Hexagonal HfMnB from first principles

This crystal was built from HfFeB (P-62m; itself made from TaFeB by substitution) by replacing Fe by Mn.

How was it computed?
Structure relaxed by PBEsol in the program VASP. Also run on that structure: r2SCAN (GPAW). Relaxed separately: the machine-learned potential MACE-MPA-0.

Computing times, on virtual CPUs of a shared server
Method | k-points | One run
PBEsol (VASP) | 6×6×10 | not given
r2SCAN (GPAW) | 6×6×10 | 4.7 min on 8 CPUs
MACE-MPA-0 | n/a | under 1 s on 1 CPU
One run is the wall time to compute the 9-atom cell from scratch, at fixed geometry with those k-points, plus any analysis of its bands, orbitals and charges, which differs between methods.

The density of states is a broadened average over interpolated bands, and can be 20% or more from the value at the Fermi level itself. The formation energy's elemental references include antiferromagnetic fcc Mn. The spins were started parallel, and another order may lie lower.

Where are the atoms?
{"space_group": "P-62m (No. 189)", "abc_angstrom": [6.162, 6.162, 3.273], "angles": [90, 90, 120], "sites": [["B", "2c", 0.3333, 0.6667, 0], ["B", "1b", 0, 0, 0.5], ["Mn", "3f", 0, 0.7634, 0], ["Hf", "3g", 0, 0.4086, 0.5]]}

What is known of its stability?
At 0 K, MACE-MPA-0 finds no imaginary vibration in a supercell of 18 atoms.

What does the calculation predict?
Property | PBEsol | MACE-MPA-0 | r2SCAN
Formation energy (eV/atom) | −0.576 | −0.606 | n/a
Spin moment per atom (μB) | 0.48 | n/a | 0.59
Volume per atom (Å³) | 11.96 | 12.03 | n/a
Bulk modulus (GPa) | n/a | 229 | n/a
Density of states at E_F (states/eV per atom) | 0.64 | n/a | 0.31

It has no band gap in PBEsol, and the states at the Fermi level are mainly Mn d.